Relaxed structures: CrPCl

A second layer was laid on a sheet of CrPCl, in different stackings. The atoms and the in-plane lattice relaxed, and the threefold axis kept the layers from sliding.

A sheet of CrPCl, spin-polarized, relaxed in rev-vdW-DF2 (VASP):
3
Lattice="3.4708 0 0 -1.7354 3.0058 0 0 0 15.6448" pbc="T T F"
P 1.735 1.002 6.523
Cr 0 0 7.563
Cl 0 2.004 9.126

A sheet of CrPCl, two layers, parallel, P over Cl, spin-polarized, relaxed in rev-vdW-DF2 (VASP):
6
Lattice="3.4652 0 0 -1.7326 3.001 0 0 0 21.9049" pbc="T T F"
P 0 2.001 6.695
Cr 1.733 1 7.74
Cl 0 0 9.312
P 0 0 12.596
Cr 0 2.001 13.645
Cl 1.733 1 15.205

A sheet of CrPCl, two layers, turned 180°, P over Cl, spin-polarized, relaxed in rev-vdW-DF2 (VASP):
6
Lattice="3.465 0 0 -1.7325 3.0008 0 0 0 21.9049" pbc="T T F"
P 0 2.001 6.707
Cr 1.733 1 7.753
Cl 0 0 9.325
P 0 0 12.583
Cr 1.733 1 13.632
Cl 0 2.001 15.193

A sheet of CrPCl, two layers, turned 180°, P over Cr, spin-polarized, relaxed in rev-vdW-DF2 (VASP):
6
Lattice="3.4648 0 0 -1.7324 3.0006 0 0 0 21.2049" pbc="T T F"
P 0 2 6.487
Cr 1.732 1 7.532
Cl 0 0 9.102
P 1.732 1 12.101
Cr 0 2 13.156
Cl 0 0 14.716

A sheet of CrPCl, two layers, turned 180°, P over P, spin-polarized, relaxed in rev-vdW-DF2 (VASP):
6
Lattice="3.467 0 0 -1.7335 3.0025 0 0 0 21.2049" pbc="T T F"
P 0 2.002 6.429
Cr 1.734 1.001 7.473
Cl 0 0 9.04
P 0 2.002 12.162
Cr 0 0 13.215
Cl 1.734 1.001 14.774
